Crystal record: Ti2Cr2N3 (I4/mmm)

Ti2Cr2N3 was modelled from Ti2W2N3 (I4/mmm; itself made from Nb4N3 by substitution) by replacing W by Cr.

We optimised the atoms and lattice with plane-wave r2SCAN in VASP, keeping the symmetry. For comparison we relaxed it with PBEsol (Quantum ESPRESSO), the machine-learned potential PET-OMat-S and SOGGA (VASP).

Computing times, on virtual CPUs of a shared Intel Xeon server
Method | k-points | One run
r2SCAN (VASP) | 12×12×12 | not given
PBEsol (Quantum ESPRESSO) | 12×12×12 | 2.7 min on 8 CPUs
SOGGA (VASP) | 12×12×12 | not given
PET-OMat-S | n/a | under 1 s on 1 CPU
One run is the wall time to compute the 7-atom cell from scratch, at fixed geometry with those k-points, plus any analysis of its bands, orbitals and charges, which differs between methods.

The properties listed below are for a state with no moment on Cr. SOGGA is a GGA for solids, which keeps the gradient expansion to second order. The density of states is a broadened average over interpolated bands, and can be 20% or more from the value at the Fermi level itself.

The crystal is tetragonal (I4/mmm). Its primitive cell in extended XYZ format, in Å:
7
Lattice="-2.0646 2.0646 3.9754 2.0646 -2.0646 3.9754 2.0646 2.0646 -3.9754" pbc="T T T"
N 2.065 0 1.988
N 0 2.065 1.988
N 0 0 0
Ti 0 0 5.966
Ti 0 0 1.985
Cr 2.065 0 0
Cr 0 2.065 0

Property | r2SCAN | PBEsol | PET-OMat-S | SOGGA
Formation energy (eV/atom) | −1.118 | −1.246 | −1.081 | −1.245
Volume per atom (Å³) | 9.68 | 9.44 | 10.01 | 9.38
Bulk modulus (GPa) | n/a | n/a | 149 | n/a
Density of states at E_F (states/eV per atom) | 0.58 | 0.57 | n/a | 0.57

It has no band gap in r2SCAN, and the states at the Fermi level are mainly Cr d and Ti d.

At 0 K, PET-OMat-S finds no imaginary vibration in a supercell of 56 atoms.